Relaxed structures: TaNbMoRh

One point defect at a time was put into TaNbMoRh: Rh-on-Nb antisite; Rh vacancy; Mo-on-Ta antisite. The perfect cell has 32 atoms. Its lattice was held, and the atoms relaxed.

TaNbMoRh (F-43m), relaxed in PBEsol:
{"group": "F-43m", "cell": {"a": 6.341}, "sites": [["Mo", "4d", 0.25, 0.25, 0.75], ["Nb", "4b", 0, 0, 0.5], ["Rh", "4c", 0.25, 0.25, 0.25], ["Ta", "4a", 0, 0, 0]]}

A neutral Rh-on-Nb antisite in TaNbMoRh (F-43m), 32-atom cell, relaxed in r2SCAN:
{"group": "F-43m", "cell": {"a": 12.764}, "sites": [["Mo", "16e", 0.1244, 0.1244, 0.6244], ["Mo", "16e", 0.1261, 0.1261, 0.1261], ["Nb", "4c", 0.25, 0.25, 0.25], ["Nb", "24f", 0, 0, 0.2544], ["Rh", "4d", 0.25, 0.25, 0.75], ["Rh", "16e", 0.12, 0.12, 0.88], ["Rh", "16e", 0.1271, 0.1271, 0.3729], ["Ta", "4a", 0, 0, 0], ["Ta", "4b", 0, 0, 0.5], ["Ta", "24g", 0.0084, 0.25, 0.75]]}

A neutral Rh-on-Nb antisite in TaNbMoRh (F-43m), 32-atom cell, relaxed in PBEsol:
{"group": "F-43m", "cell": {"a": 12.683}, "sites": [["Mo", "16e", 0.1243, 0.1243, 0.6243], ["Mo", "16e", 0.1259, 0.1259, 0.1259], ["Nb", "4c", 0.25, 0.25, 0.25], ["Nb", "24f", 0, 0, 0.2546], ["Rh", "4d", 0.25, 0.25, 0.75], ["Rh", "16e", 0.1203, 0.1203, 0.8797], ["Rh", "16e", 0.1275, 0.1275, 0.3725], ["Ta", "4a", 0, 0, 0], ["Ta", "4b", 0, 0, 0.5], ["Ta", "24g", 0.0083, 0.25, 0.75]]}

A neutral Rh vacancy in TaNbMoRh (F-43m), 32-atom cell, relaxed in r2SCAN:
{"group": "F-43m", "cell": {"a": 12.764}, "sites": [["Mo", "4c", 0.25, 0.25, 0.25], ["Mo", "4d", 0.25, 0.25, 0.75], ["Mo", "24f", 0, 0, 0.2523], ["Nb", "16e", 0.1196, 0.1196, 0.8804], ["Nb", "16e", 0.126, 0.126, 0.374], ["Rh", "4b", 0, 0, 0.5], ["Rh", "24g", 0.0012, 0.25, 0.75], ["Ta", "16e", 0.123, 0.123, 0.123], ["Ta", "16e", 0.126, 0.126, 0.626]]}

A neutral Rh vacancy in TaNbMoRh (F-43m), 32-atom cell, relaxed in PBEsol:
{"group": "F-43m", "cell": {"a": 12.683}, "sites": [["Mo", "4c", 0.25, 0.25, 0.25], ["Mo", "4d", 0.25, 0.25, 0.75], ["Mo", "24f", 0, 0, 0.2524], ["Nb", "16e", 0.1196, 0.1196, 0.8804], ["Nb", "16e", 0.1261, 0.1261, 0.3739], ["Rh", "4b", 0, 0, 0.5], ["Rh", "24g", 0.0015, 0.25, 0.75], ["Ta", "16e", 0.1232, 0.1232, 0.1232], ["Ta", "16e", 0.1259, 0.1259, 0.6259]]}

A neutral Mo-on-Ta antisite in TaNbMoRh (F-43m), 32-atom cell, relaxed in r2SCAN:
{"group": "F-43m", "cell": {"a": 12.764}, "sites": [["Mo", "4a", 0, 0, 0], ["Mo", "16e", 0.1242, 0.1242, 0.6242], ["Mo", "16e", 0.1247, 0.1247, 0.1247], ["Nb", "4c", 0.25, 0.25, 0.25], ["Nb", "4d", 0.25, 0.25, 0.75], ["Nb", "24f", 0, 0, 0.2439], ["Rh", "16e", 0.1238, 0.1238, 0.3762], ["Rh", "16e", 0.1296, 0.1296, 0.8704], ["Ta", "4b", 0, 0, 0.5], ["Ta", "24g", 0.0022, 0.25, 0.25]]}

A neutral Mo-on-Ta antisite in TaNbMoRh (F-43m), 32-atom cell, relaxed in PBEsol:
{"group": "F-43m", "cell": {"a": 12.683}, "sites": [["Mo", "4a", 0, 0, 0], ["Mo", "16e", 0.1244, 0.1244, 0.6244], ["Mo", "16e", 0.1247, 0.1247, 0.1247], ["Nb", "4c", 0.25, 0.25, 0.25], ["Nb", "4d", 0.25, 0.25, 0.75], ["Nb", "24f", 0, 0, 0.2439], ["Rh", "16e", 0.1235, 0.1235, 0.3765], ["Rh", "16e", 0.1292, 0.1292, 0.8708], ["Ta", "4b", 0, 0, 0.5], ["Ta", "24g", 0.0024, 0.25, 0.25]]}
